Relaxed structures from a DFT study of interstitial B in GeSe2 (I-42d)

They can include metastable forms and reference structures, such as a clean host or a free molecule. Learned potentials proposed many of the starting structures, and made any amorphous part.

A periodic cell (BGe32Se64, charge -1), relaxed in r2SCAN+rVV10:
97
Lattice="0 -11.5864 -9.6418 -11.5864 0 -9.6418 11.5864 0 -9.6418" pbc="T T T"
Ge -0.027 -11.563 -28.795
Se -1.506 -10.116 -25.341
Ge -2.888 -8.695 -24.105
Ge 2.88 -8.681 -24.106
Se -4.336 -10.098 -22.858
Se 1.444 -10.146 -22.909
Se -1.455 -7.215 -22.934
Ge 2.877 -11.584 -21.696
Ge 2.873 -5.774 -21.686
Se -6.992 -10.207 -20.821
Se -1.448 -10.149 -20.494
Se 4.327 -10.149 -20.489
Se -4.344 -7.218 -20.471
Se 1.436 -7.226 -20.486
Se -1.461 -4.363 -20.489
Ge 5.786 -11.581 -19.286
Ge -0.014 -5.798 -19.279
Ge 5.775 -5.792 -19.291
Ge -5.771 -5.787 -19.218
B -10.631 -10.14 -18.061
Se -8.82 -10.109 -18.136
Se -4.369 -10.141 -18.083
Se 1.429 -10.14 -18.072
Se 7.222 -10.132 -18.081
Se -7.252 -7.294 -18.115
Se -1.453 -7.249 -18.08
Se 4.343 -7.244 -18.08
Se 1.413 -4.364 -18.053
Se -4.32 -4.268 -18.096
Se -1.518 -1.572 -18.149
Ge -5.794 -8.69 -16.852
Ge -0.012 -8.691 -16.87
Ge 5.785 -8.689 -16.869
Ge -5.795 -2.887 -16.861
Ge -0.055 -2.909 -16.883
Se -1.454 -10.126 -15.658
Se 4.331 -10.125 -15.665
Se -10.178 -7.304 -15.68
Se 1.439 -7.252 -15.671
Se -4.308 -7.227 -15.722
Se -7.257 -4.358 -15.711
Se 4.338 -4.31 -15.703
Se 1.41 -1.458 -15.699
Se 7.214 -7.256 -15.642
Se -1.447 -4.353 -15.616
Se -4.37 -1.452 -15.626
Se -7.031 -10.097 -15.382
Ge -2.914 -8.683 -14.469
Ge 2.88 -8.691 -14.456
Ge -2.909 -2.901 -14.451
Ge 2.877 -2.887 -14.494
Ge 8.687 -2.89 -14.453
Se -4.337 -10.164 -13.289
Se 4.319 -7.223 -13.269
Se -10.158 -4.352 -13.268
Se 1.461 -4.342 -13.26
Se 7.246 -4.341 -13.252
Se -7.292 -1.466 -13.297
Se 4.309 -1.452 -13.268
Se -1.466 -1.441 -13.267
Se 1.448 -10.126 -13.239
Se -7.287 -7.23 -13.227
Se -1.478 -7.248 -13.248
Se -4.356 -4.34 -13.245
Ge -2.913 -5.791 -12.051
Ge 8.686 -5.802 -12.058
Ge -2.904 -0.003 -12.051
Ge -2.884 -11.572 -12.047
Ge 2.894 -5.787 -12.03
Ge -8.708 -0.019 -12.05
Se -4.369 -7.231 -10.86
Se -1.452 -4.35 -10.872
Se 7.216 -1.425 -10.875
Se -1.487 -10.169 -10.804
Se 1.422 -7.222 -10.846
Se 4.349 -4.368 -10.813
Se -7.276 -4.337 -10.817
Se -4.285 -1.469 -10.804
Se -10.163 -1.391 -10.811
Se 1.446 -1.442 -10.836
Ge -5.778 -0.014 -9.677
Ge -0.034 -5.792 -9.63
Ge -0.008 -0.001 -9.64
Se 1.422 -4.331 -8.458
Se -1.487 -7.146 -8.372
Se -4.349 -4.372 -8.449
Se -7.242 -1.407 -8.418
Se -1.449 -1.441 -8.431
Se 4.352 -1.434 -8.422
Ge -0.025 -8.735 -7.324
Ge -5.78 -2.886 -7.275
Ge -0.013 -2.9 -7.237
Se -1.472 -4.33 -6.036
Se -4.343 -1.462 -6.033
Se 1.439 -1.476 -6.031
Ge 2.881 -2.932 -4.84
Se -1.457 -1.467 -3.59

A periodic cell (BGe16Se32, charge -1), relaxed in r2SCAN+rVV10:
49
Lattice="-11.5864 0 0 0 -11.5864 0 -5.7932 -5.7932 9.6418" pbc="T T T"
Ge -5.798 -11.588 0.005
Ge -6.039 -5.867 0.141
Ge -11.436 -0.078 0.097
Se -2.123 -6.751 0.737
Se -4.476 -4.378 1.169
Se -1.383 -1.527 1.232
Se -7.267 -1.436 1.183
Se -4.401 -10.166 1.284
Se -9.968 -10.398 1.368
Se -10.238 -4.514 1.424
Se -7.415 -7.245 1.471
Ge -11.579 -8.649 2.072
Ge -5.862 -2.904 2.389
Ge -5.833 -8.698 2.488
Ge -11.585 -2.908 2.538
Se -4.301 -13.111 3.52
Se -12.886 -10.181 3.561
Se -4.291 -7.316 3.644
Se -7.302 -4.334 3.604
Se -7.229 -10.112 3.745
Se -10.186 -7.35 3.67
Se -13.024 -4.369 3.73
Se -10.165 -13.043 3.758
Ge -14.333 -8.805 4.722
Ge -8.636 -14.443 4.9
Ge -8.734 -8.646 4.889
Ge -2.993 -2.977 4.854
Se -7.038 -13.016 5.861
Se -4.286 -10.169 5.901
Se -12.998 -7.293 6.01
Se -7.219 -7.148 6.013
Se -13.167 -13.119 6.088
Se -10.007 -10.223 6.118
Se -4.397 -4.437 6.068
Se -10.047 -4.269 6.177
Ge -8.238 -11.387 7.178
Ge -14.471 -5.887 7.216
Ge -14.604 -11.629 7.254
Ge -8.614 -5.767 7.327
Se -6.797 -9.744 8.071
Se -13.031 -15.984 8.389
Se -10.672 -13.245 8.443
Se -15.913 -7.331 8.404
Se -13.169 -10.199 8.49
Se -10.084 -7.227 8.493
Se -7.142 -15.987 8.591
Se -16.062 -12.965 8.585
B -8.916 -12.423 8.776
Ge -5.944 -11.333 9.558

A periodic cell (BGe16Se32, charge -1), relaxed in r2SCAN+rVV10:
49
Lattice="-11.5864 0 0 0 -11.5864 0 -5.7932 -5.7932 9.6418" pbc="T T T"
Ge -5.846 -5.996 0.001
Ge -11.44 -11.665 0.137
Ge -5.784 -11.622 0.076
Se -1.994 -6.931 0.296
Se -4.383 -4.515 1.191
Se -7.261 -1.506 1.204
Se -10.265 -4.475 1.295
Se -1.393 -1.469 1.312
Se -9.997 -10.359 1.396
Se -4.346 -10.258 1.37
Se -7.281 -7.298 1.353
Ge -11.613 -8.596 2.077
Ge -5.843 -2.999 2.374
Ge -5.763 -8.724 2.492
Ge -11.593 -2.939 2.513
Se -10.13 -7.198 3.466
Se -4.38 -13.168 3.591
Se -12.812 -10.147 3.634
Se -4.22 -7.313 3.609
Se -13.037 -4.428 3.669
Se -7.294 -4.363 3.675
Se -10.138 -13.101 3.752
Se -7.231 -10.061 3.786
Ge -14.312 -8.787 4.749
Ge -8.699 -8.449 4.752
Ge -2.973 -3.025 4.836
Ge -8.73 -14.542 4.986
Se -4.224 -10.206 5.909
Se -13.099 -13.194 6.028
Se -10.171 -9.856 5.984
Se -7.199 -7.071 6.008
Se -12.992 -7.283 6.053
Se -10.148 -4.455 6.13
Se -4.368 -4.453 6.106
Se -7.487 -13.192 6.51
Ge -14.468 -11.648 7.201
Ge -14.44 -5.868 7.273
Ge -8.633 -5.782 7.379
Ge -8.681 -10.706 7.505
Se -6.759 -9.534 8.007
B -8.7 -12.631 8.139
Se -10.555 -13.387 8.26
Se -12.977 -15.985 8.449
Se -16.022 -12.92 8.448
Se -12.996 -10.255 8.435
Se -15.873 -7.324 8.466
Se -7.156 -15.992 8.632
Se -10.083 -7.256 8.556
Ge -5.944 -11.316 9.394

A periodic cell (BGe16Se32, atomic moments summing to 0.7 μB), relaxed in r2SCAN+rVV10:
49
Lattice="-11.5864 0 0 0 -11.5864 0 -5.7932 -5.7932 9.6418" pbc="T T T"
Ge -5.743 -5.826 0.018
Ge -5.788 -0.033 0.037
Ge -0.929 -11.474 0.657
Se -2.014 -1.926 0.86
B -10.44 -11.668 0.958
Se -9.677 -9.814 1.038
Se -7.22 -7.254 1.208
Se -1.26 -7.31 1.197
Se -4.268 -4.405 1.201
Se -10.243 -4.303 1.191
Se -4.373 -10.174 1.268
Se -7.146 -1.521 1.275
Ge -11.855 -2.858 2.198
Ge -11.27 -8.657 2.371
Ge -5.805 -8.695 2.441
Ge -5.684 -2.972 2.455
Se -10.371 -12.666 2.812
Se -12.83 -10.167 3.418
Se -4.265 -7.258 3.539
Se -7.139 -4.406 3.616
Se -4.311 -13.099 3.729
Se -12.917 -4.337 3.718
Se -7.139 -10.108 3.784
Se -10.078 -7.191 3.773
Ge -8.699 -2.857 4.6
Ge -14.39 -8.706 4.692
Ge -8.615 -8.662 4.93
Ge -14.452 -2.961 4.9
Se -4.193 -10.164 5.92
Se -10.104 -4.347 5.894
Se -12.959 -13.088 6.041
Se -7.226 -13.124 5.986
Se -10.08 -10.185 6.022
Se -13.057 -7.286 6.053
Se -4.312 -4.4 6.124
Se -7.221 -7.21 6.185
Ge -8.656 -11.693 7.179
Ge -14.354 -11.56 7.207
Ge -8.76 -5.726 7.234
Ge -14.486 -5.832 7.37
Se -15.83 -13.019 8.34
Se -7.167 -10.247 8.318
Se -10.237 -7.232 8.341
Se -12.927 -15.96 8.387
Se -10.097 -13.073 8.467
Se -12.963 -10.136 8.478
Se -7.417 -15.868 8.55
Se -15.874 -7.011 8.93
Ge -17.304 -11.624 9.564

A periodic cell (BGe16Se32, atomic moments summing to 0.7 μB), relaxed in r2SCAN+rVV10:
49
Lattice="-11.5864 0 0 0 -11.5864 0 -5.7932 -5.7932 9.6418" pbc="T T T"
Ge -11.598 -11.55 0.035
Se -4.356 -10.076 1.155
Se -7.234 -7.16 1.181
Se -1.349 -7.164 1.216
Se -4.349 -4.285 1.189
Se -10.077 -4.213 1.2
Se -7.242 -1.393 1.173
Se -1.44 -1.443 1.187
Se -10.157 -10.249 1.43
Ge -5.799 -8.635 2.37
Ge -11.539 -2.83 2.415
Ge -5.784 -2.826 2.377
Ge -11.577 -8.629 2.466
Se -4.341 -12.973 3.586
Se -13.023 -10.088 3.634
Se -7.227 -10.075 3.593
Se -10.102 -7.192 3.64
Se -4.321 -7.211 3.566
Se -12.995 -4.281 3.58
Se -7.218 -4.262 3.606
Se -10.124 -12.977 3.668
Ge -2.862 -14.413 4.749
Ge -8.656 -14.424 4.84
Ge -2.913 -8.66 4.808
Ge -8.649 -8.634 4.832
Se -4.286 -4.462 5.748
Se -13.089 -12.973 6.022
Se -7.213 -12.974 6.039
Se -10.078 -10.087 6.038
Se -4.362 -10.063 6.018
Se -13.024 -7.243 6.018
Se -7.207 -7.197 6.041
Se -10.1 -4.302 6.023
Ge -14.452 -5.762 7.173
Ge -8.676 -5.764 7.228
Ge -14.536 -11.529 7.266
Ge -8.647 -11.535 7.26
Se -13.02 -15.89 8.388
Se -15.975 -14.322 8.385
Se -10.113 -12.976 8.44
Se -12.984 -10.084 8.364
Se -10.15 -7.199 8.403
Se -15.925 -7.143 8.421
Se -7.26 -15.898 8.471
B -15.893 -12.508 8.465
Se -7.212 -10.106 8.48
Ge -11.584 -17.336 9.612
Ge -17.256 -11.517 9.638
Ge -11.577 -11.519 9.607

A periodic cell (BGe16Se32, charge +2, atomic moments summing to 0.6 μB), relaxed in r2SCAN+rVV10:
49
Lattice="-11.5864 0 0 0 -11.5864 0 -5.7932 -5.7932 9.6418" pbc="T T T"
B -2.961 -2.973 0.043
Ge -11.5 -11.525 0.086
Ge -0.096 -5.693 0.092
Ge -5.704 -0.115 0.098
Se -10.018 -9.901 1.052
Se -4.272 -10.189 1.196
Se -7.223 -7.231 1.177
Se -1.502 -7.203 1.202
Se -10.226 -4.277 1.24
Se -4.179 -4.24 1.208
Se -1.764 -1.705 1.169
Se -7.19 -1.513 1.249
Ge -5.779 -8.731 2.349
Ge -11.522 -8.616 2.333
Ge -11.762 -3.014 2.506
Ge -5.711 -2.796 2.544
Se -12.965 -10.123 3.481
Se -4.321 -7.265 3.508
Se -10.272 -13.081 3.592
Se -7.228 -10.155 3.563
Se -10.128 -7.172 3.591
Se -7.167 -4.314 3.638
Se -4.323 -12.993 3.816
Se -13.067 -4.426 3.848
Ge -8.679 -8.67 4.706
Ge -2.845 -8.694 4.712
Ge -8.727 -2.899 4.8
Ge -14.489 -14.496 4.993
Se -10.227 -10.079 5.862
Se -4.32 -10.079 5.946
Se -7.139 -7.322 5.925
Se -7.331 -12.944 5.994
Se -13.006 -7.297 5.973
Se -10.056 -4.462 6.04
Se -13.056 -13.011 6.158
Se -4.321 -4.371 6.183
Ge -8.877 -11.534 7.112
Ge -14.509 -11.484 7.231
Ge -8.478 -5.852 7.177
Ge -14.452 -5.905 7.254
Se -16.136 -12.828 8.349
Se -12.822 -16.128 8.368
Se -7.206 -15.948 8.433
Se -10.125 -13.018 8.427
Se -7.473 -9.94 8.428
Se -9.974 -7.491 8.434
Se -13.037 -10.076 8.46
Se -15.906 -7.261 8.507
Ge -11.611 -11.59 9.577

A periodic cell (BGe16Se32, charge +3), relaxed in HSE06:
49
Lattice="-11.5864 0 0 0 -11.5864 0 -5.7932 -5.7932 9.6418" pbc="T T T"
B -2.891 -2.903 0.001
Ge -0.092 -5.719 0.108
Ge -5.686 -0.073 0.102
Se -10.316 -10.344 1.244
Se -4.258 -10.135 1.17
Se -1.527 -7.237 1.177
Se -7.075 -7.048 1.23
Se -10.234 -4.285 1.243
Se -4.111 -4.177 1.203
Se -1.674 -1.637 1.211
Se -7.128 -1.513 1.233
Ge -11.642 -8.696 2.349
Ge -5.736 -8.677 2.339
Ge -11.693 -3.028 2.568
Ge -5.665 -2.764 2.557
Se -7.261 -10.122 3.412
Se -10.128 -7.249 3.43
Se -10.234 -13.088 3.643
Se -13.035 -10.108 3.614
Se -4.335 -7.267 3.604
Se -7.12 -4.275 3.646
Se -4.256 -12.973 3.805
Se -13.097 -4.41 3.818
Ge -8.685 -8.685 4.616
Ge -8.681 -14.477 4.816
Ge -2.908 -8.695 4.82
Ge -14.48 -14.486 5.019
Se -10.194 -10.058 5.827
Se -7.177 -7.31 5.824
Se -7.301 -12.927 6.002
Se -4.332 -10.151 6.02
Se -13.078 -7.262 6.039
Se -10.072 -4.446 5.982
Se -13.043 -13.053 6.211
Se -4.337 -4.333 6.209
Ge -8.817 -11.466 7.078
Ge -8.562 -5.909 7.074
Ge -14.491 -11.53 7.283
Ge -14.48 -5.846 7.297
Se -12.831 -16.102 8.396
Se -7.304 -16.035 8.397
Se -16.121 -12.861 8.399
Se -10.073 -12.926 8.4
Se -13.03 -10.05 8.449
Se -7.414 -9.908 8.435
Se -9.958 -7.475 8.432
Se -15.929 -7.319 8.475
Ge -11.518 -11.485 9.528
Ge -5.875 -5.896 9.537

A periodic cell (BGe16Se32, charge +2, net moment 1 μB), relaxed in HSE06:
49
Lattice="-11.5864 0 0 0 -11.5864 0 -5.7932 -5.7932 9.6418" pbc="T T T"
Ge -11.569 -5.774 0.04
Se -10.392 -10.242 0.878
Se -6.994 -1.603 0.894
Se -1.351 -1.201 1.076
Se -4.333 -10.112 1.181
Se -1.381 -7.311 1.192
Se -7.23 -7.239 1.205
Se -4.367 -4.352 1.193
Se -10.216 -4.282 1.328
Ge -9.387 -0.966 1.359
Ge -11.8 -2.85 2.344
Ge -5.806 -8.696 2.388
Ge -11.607 -8.759 2.46
Ge -5.733 -2.984 2.503
Se -4.404 -13.011 3.636
Se -7.231 -10.184 3.561
Se -10.102 -7.354 3.575
Se -4.351 -7.283 3.595
Se -13.145 -4.292 3.6
Se -7.347 -4.307 3.559
Se -13.054 -10.153 3.675
Se -10.3 -13.068 3.775
Ge -2.982 -14.468 4.849
Ge -8.656 -8.763 4.809
Ge -2.932 -8.692 4.841
Ge -8.639 -14.472 4.921
Se -7.201 -7.287 5.947
Se -13.098 -13.077 6.039
Se -4.35 -10.146 6.038
Se -7.219 -13.002 6.056
Se -10.088 -10.156 6.058
Se -13.138 -7.218 6.09
Se -10.041 -4.386 6.05
Se -4.434 -4.302 6.068
Ge -14.484 -11.57 7.232
Ge -8.577 -5.854 7.221
Ge -14.569 -5.747 7.233
Ge -8.673 -11.586 7.29
Se -10.191 -7.203 8.302
Se -13.007 -10.162 8.403
Se -7.143 -16.12 8.543
Se -13.143 -15.882 8.454
Se -15.914 -12.972 8.476
Se -10.113 -13.024 8.473
Se -7.245 -10.152 8.506
Se -16.173 -7.038 8.585
Ge -11.487 -17.21 9.458
Ge -11.596 -11.603 9.631
B -5.931 -5.77 9.582

A periodic cell (BGe16Se32, charge +1), relaxed in HSE06:
49
Lattice="-11.5864 0 0 0 -11.5864 0 -5.7932 -5.7932 9.6418" pbc="T T T"
Ge -5.825 -5.788 0.003
Ge -11.602 -5.752 0.111
Se -10.33 -10.266 0.853
Se -6.99 -1.52 0.906
Se -4.308 -10.086 1.131
Se -1.221 -1.233 1.07
Se -1.408 -7.312 1.237
Se -7.249 -7.243 1.2
Se -4.385 -4.379 1.248
Ge -9.528 -1.175 1.309
Se -10.201 -4.313 1.412
Ge -11.6 -8.838 2.393
Ge -5.809 -8.716 2.354
Ge -5.755 -2.909 2.461
Ge -11.725 -2.824 2.486
Se -7.24 -10.206 3.517
Se -10.135 -7.4 3.541
Se -7.361 -4.23 3.549
Se -4.388 -12.959 3.596
Se -13.066 -10.2 3.646
Se -4.346 -7.311 3.567
Se -13.199 -4.271 3.593
Se -10.394 -13.045 4.017
Ge -2.998 -14.413 4.842
Ge -8.646 -8.77 4.769
Ge -2.914 -8.71 4.819
Ge -8.689 -14.437 4.948
Se -7.172 -7.318 5.902
Se -13.12 -7.203 6.027
Se -4.425 -4.272 6.04
Se -13.14 -13.026 6.08
Se -7.228 -13.04 6.144
Se -10.06 -10.138 6.075
Se -4.367 -10.104 6.058
Se -10.008 -4.443 6.059
Ge -8.539 -5.899 7.207
Ge -14.552 -5.731 7.184
Ge -8.657 -11.569 7.326
Ge -14.538 -11.542 7.277
Se -10.145 -7.254 8.296
Se -13.072 -15.894 8.376
Se -13.039 -10.132 8.431
Se -16.169 -7.011 8.429
Se -7.149 -16.141 8.544
Se -10.138 -13.004 8.47
Se -15.945 -12.949 8.538
Se -7.248 -10.114 8.551
Ge -11.446 -17.242 9.422
B -5.858 -5.757 9.517

A periodic cell (BGe16Se32, net moment 1 μB), relaxed in HSE06:
49
Lattice="-11.5864 0 0 0 -11.5864 0 -5.7932 -5.7932 9.6418" pbc="T T T"
Ge -5.824 -5.796 0.01
Ge -5.778 -11.569 0.081
B -10.484 -11.304 0.228
Ge -0.846 -11.431 0.799
Se -9.546 -9.756 0.795
Se -1.785 -1.958 1.006
Se -10.205 -4.343 1.132
Se -1.253 -7.329 1.168
Se -7.264 -7.213 1.228
Se -4.396 -4.33 1.193
Se -4.42 -10.095 1.329
Se -7.24 -1.417 1.256
Ge -11.203 -8.714 2.18
Ge -11.725 -3.015 2.36
Ge -5.823 -2.902 2.423
Ge -5.854 -8.625 2.493
Se -12.67 -10.382 2.963
Se -10.284 -13.121 3.529
Se -7.296 -4.354 3.554
Se -4.416 -13.097 3.703
Se -7.238 -10.081 3.734
Se -10.139 -7.27 3.695
Se -4.393 -7.2 3.658
Se -13.07 -4.428 3.686
Ge -2.917 -8.726 4.744
Ge -8.793 -2.958 4.726
Ge -2.905 -2.926 4.829
Ge -8.683 -8.667 4.923
Se -7.387 -13.09 5.937
Se -13.072 -12.957 5.92
Se -13.013 -7.294 5.986
Se -10.178 -4.422 5.952
Se -10.174 -10.12 6.05
Se -4.383 -10.051 6.091
Se -7.28 -7.21 6.147
Se -4.259 -4.359 6.123
Ge -8.782 -11.658 7.188
Ge -14.508 -11.547 7.161
Ge -14.311 -5.788 7.216
Ge -8.764 -5.77 7.295
Se -12.837 -15.928 8.349
Se -15.972 -12.991 8.289
Se -7.29 -10.231 8.324
Se -13.062 -10.176 8.437
Se -10.167 -13.047 8.49
Se -10.187 -7.226 8.483
Se -15.835 -6.925 8.644
Se -7.537 -15.891 8.655
Ge -5.795 -11.589 9.538

A periodic cell (BGe16Se32, charge -1), relaxed in HSE06:
49
Lattice="-11.5864 0 0 0 -11.5864 0 -5.7932 -5.7932 9.6418" pbc="T T T"
Ge -5.75 -11.534 0.09
B -10.417 -11.344 0.13
Ge -5.834 -5.816 0.053
Ge -0.777 -11.48 0.672
Se -9.527 -9.784 0.746
Se -1.79 -1.971 0.932
Se -10.241 -4.345 1.148
Se -1.292 -7.336 1.182
Se -4.393 -4.352 1.234
Se -7.222 -1.415 1.231
Se -7.226 -7.246 1.303
Se -4.376 -10.121 1.379
Ge -11.239 -8.79 2.109
Ge -11.758 -2.984 2.341
Ge -5.819 -2.89 2.426
Ge -5.776 -8.621 2.583
Se -12.726 -10.465 2.774
Se -10.303 -13.091 3.505
Se -7.312 -4.338 3.546
Se -10.167 -7.368 3.646
Se -4.433 -13.051 3.69
Se -7.228 -10.123 3.722
Se -13.085 -4.373 3.705
Se -4.34 -7.268 3.794
Ge -8.829 -2.951 4.703
Ge -2.916 -14.444 4.842
Ge -14.345 -8.907 4.815
Ge -8.691 -8.725 4.897
Se -7.423 -13.101 5.939
Se -13.147 -12.822 5.917
Se -12.939 -7.138 5.906
Se -10.216 -4.441 5.899
Se -10.203 -10.141 6.053
Se -7.303 -7.227 6.096
Se -4.216 -4.283 6.184
Se -4.423 -9.836 6.391
Ge -8.83 -11.691 7.203
Ge -14.611 -11.476 7.232
Ge -8.788 -5.783 7.239
Ge -14.203 -5.737 7.182
Se -15.997 -13.006 8.345
Se -12.805 -15.856 8.405
Se -7.372 -10.253 8.361
Se -10.207 -13.084 8.503
Se -13.062 -10.181 8.501
Se -10.187 -7.217 8.481
Se -15.732 -6.941 8.55
Se -7.513 -15.924 8.561
Ge -5.839 -11.593 9.557

A periodic cell (BGe16Se32, charge +3), relaxed in DD-RSH-CAM:
49
Lattice="-11.5864 0 0 0 -11.5864 0 -5.7932 -5.7932 9.6418" pbc="T T T"
B -2.887 -2.901 0
Ge -0.088 -5.722 0.112
Ge -5.692 -0.07 0.101
Se -10.317 -10.343 1.25
Se -4.26 -10.14 1.172
Se -1.53 -7.234 1.176
Se -7.078 -7.051 1.231
Se -10.23 -4.286 1.246
Se -4.125 -4.174 1.2
Se -1.66 -1.633 1.211
Se -7.127 -1.514 1.236
Ge -11.646 -8.695 2.349
Ge -5.735 -8.677 2.337
Ge -11.69 -3.03 2.568
Ge -5.67 -2.766 2.563
Se -7.257 -10.121 3.413
Se -10.131 -7.251 3.432
Se -10.23 -13.09 3.637
Se -13.04 -10.107 3.608
Se -4.33 -7.268 3.594
Se -7.128 -4.275 3.648
Se -4.253 -12.976 3.799
Se -13.1 -4.407 3.814
Ge -8.685 -8.685 4.615
Ge -8.683 -14.475 4.82
Ge -2.909 -8.694 4.819
Ge -14.48 -14.486 5.019
Se -10.189 -10.053 5.835
Se -7.179 -7.316 5.829
Se -7.294 -12.936 6.006
Se -4.328 -10.145 6.026
Se -13.08 -7.269 6.048
Se -10.075 -4.44 5.987
Se -13.048 -13.05 6.213
Se -4.336 -4.334 6.207
Ge -8.814 -11.473 7.072
Ge -8.561 -5.905 7.068
Ge -14.491 -11.527 7.288
Ge -14.482 -5.848 7.297
Se -12.832 -16.101 8.387
Se -7.307 -16.036 8.395
Se -16.12 -12.863 8.399
Se -10.072 -12.927 8.394
Se -7.413 -9.922 8.432
Se -9.955 -7.459 8.433
Se -13.028 -10.047 8.451
Se -15.929 -7.322 8.476
Ge -11.52 -11.489 9.525
Ge -5.871 -5.891 9.534

A periodic cell (BGe16Se32, charge +2, net moment 1 μB), relaxed in DD-RSH-CAM:
49
Lattice="-11.5864 0 0 0 -11.5864 0 -5.7932 -5.7932 9.6418" pbc="T T T"
Ge -11.569 -5.774 0.04
Se -10.395 -10.241 0.88
Se -7.001 -1.595 0.898
Se -1.346 -1.201 1.079
Se -4.335 -10.115 1.182
Se -1.376 -7.312 1.191
Se -7.224 -7.237 1.204
Se -4.37 -4.349 1.197
Se -10.216 -4.288 1.328
Ge -9.39 -0.954 1.362
Ge -11.796 -2.852 2.341
Ge -5.806 -8.697 2.387
Ge -11.607 -8.759 2.462
Ge -5.742 -2.983 2.502
Se -4.413 -13.014 3.638
Se -7.229 -10.182 3.564
Se -10.098 -7.359 3.572
Se -4.35 -7.287 3.593
Se -13.149 -4.285 3.596
Se -7.353 -4.309 3.556
Se -13.056 -10.151 3.676
Se -10.298 -13.075 3.773
Ge -2.983 -14.463 4.849
Ge -8.652 -8.761 4.811
Ge -2.931 -8.69 4.842
Ge -8.636 -14.471 4.922
Se -13.098 -13.076 6.041
Se -4.347 -10.147 6.035
Se -7.201 -7.289 5.954
Se -7.218 -12.999 6.055
Se -10.084 -10.155 6.055
Se -13.138 -7.22 6.095
Se -10.037 -4.381 6.052
Se -4.431 -4.3 6.065
Ge -14.485 -11.571 7.232
Ge -8.579 -5.855 7.222
Ge -14.569 -5.746 7.23
Ge -8.676 -11.589 7.288
Se -10.196 -7.2 8.302
Se -13.005 -10.165 8.4
Se -7.141 -16.125 8.54
Se -13.144 -15.885 8.451
Se -15.914 -12.971 8.477
Se -10.114 -13.025 8.474
Se -7.245 -10.16 8.501
Se -16.164 -7.034 8.59
Ge -11.49 -17.209 9.459
Ge -11.593 -11.601 9.631
B -5.931 -5.772 9.58

A periodic cell (BGe16Se32, charge +1), relaxed in DD-RSH-CAM:
49
Lattice="-11.5864 0 0 0 -11.5864 0 -5.7932 -5.7932 9.6418" pbc="T T T"
Ge -5.825 -5.788 0.008
Ge -11.602 -5.756 0.114
Se -10.334 -10.265 0.854
Se -6.991 -1.515 0.908
Se -4.31 -10.087 1.129
Se -1.216 -1.234 1.072
Se -1.409 -7.315 1.235
Se -7.25 -7.244 1.199
Se -4.384 -4.379 1.247
Ge -9.529 -1.173 1.309
Se -10.204 -4.314 1.41
Ge -5.808 -8.716 2.349
Ge -11.6 -8.837 2.39
Ge -5.756 -2.909 2.456
Ge -11.721 -2.825 2.484
Se -7.238 -10.197 3.519
Se -10.134 -7.408 3.542
Se -7.362 -4.219 3.549
Se -4.39 -12.967 3.596
Se -13.064 -10.194 3.647
Se -4.347 -7.318 3.567
Se -13.199 -4.262 3.594
Se -10.393 -13.053 4.021
Ge -2.998 -14.412 4.846
Ge -8.645 -8.77 4.774
Ge -2.914 -8.71 4.82
Ge -8.691 -14.439 4.955
Se -7.172 -7.319 5.904
Se -13.124 -7.204 6.027
Se -4.424 -4.272 6.039
Se -13.142 -13.025 6.079
Se -7.229 -13.04 6.142
Se -10.061 -10.14 6.073
Se -4.365 -10.104 6.056
Se -10.011 -4.444 6.064
Ge -8.538 -5.898 7.204
Ge -14.553 -5.73 7.181
Ge -8.657 -11.568 7.321
Ge -14.537 -11.542 7.275
Se -10.144 -7.246 8.295
Se -13.073 -15.901 8.376
Se -13.038 -10.139 8.432
Se -16.166 -7.006 8.428
Se -7.149 -16.143 8.54
Se -10.137 -12.994 8.471
Se -15.943 -12.943 8.538
Se -7.248 -10.124 8.552
Ge -11.446 -17.242 9.424
B -5.86 -5.757 9.514

A periodic cell (BGe16Se32, net moment 1 μB), relaxed in DD-RSH-CAM:
49
Lattice="-11.5864 0 0 0 -11.5864 0 -5.7932 -5.7932 9.6418" pbc="T T T"
Ge -5.825 -5.793 0.013
Ge -5.777 -11.573 0.073
B -10.479 -11.297 0.23
Ge -0.845 -11.436 0.8
Se -9.54 -9.749 0.8
Se -1.788 -1.961 1.005
Se -10.2 -4.335 1.125
Se -1.253 -7.332 1.16
Se -7.257 -7.214 1.237
Se -4.394 -4.328 1.191
Se -7.24 -1.418 1.249
Se -4.421 -10.099 1.322
Ge -11.208 -8.718 2.173
Ge -11.727 -3.019 2.354
Ge -5.824 -2.901 2.419
Ge -5.845 -8.627 2.496
Se -12.685 -10.375 2.952
Se -10.291 -13.125 3.523
Se -7.296 -4.353 3.549
Se -4.422 -13.101 3.707
Se -7.225 -10.085 3.737
Se -10.148 -7.282 3.695
Se -4.39 -7.198 3.657
Se -13.064 -4.421 3.697
Ge -8.794 -2.957 4.721
Ge -2.923 -8.724 4.754
Ge -2.907 -2.923 4.835
Ge -8.678 -8.668 4.916
Se -7.389 -13.085 5.933
Se -13.069 -12.958 5.92
Se -13.01 -7.289 5.978
Se -10.174 -4.421 5.953
Se -10.163 -10.112 6.055
Se -4.389 -10.061 6.089
Se -4.257 -4.362 6.121
Se -7.292 -7.213 6.155
Ge -8.78 -11.656 7.191
Ge -14.512 -11.553 7.16
Ge -14.305 -5.784 7.213
Ge -8.774 -5.771 7.305
Se -15.976 -12.993 8.294
Se -7.289 -10.228 8.324
Se -12.841 -15.925 8.354
Se -13.063 -10.182 8.431
Se -10.169 -13.043 8.49
Se -10.182 -7.24 8.49
Se -15.824 -6.913 8.645
Se -7.548 -15.894 8.669
Ge -5.795 -11.585 9.541
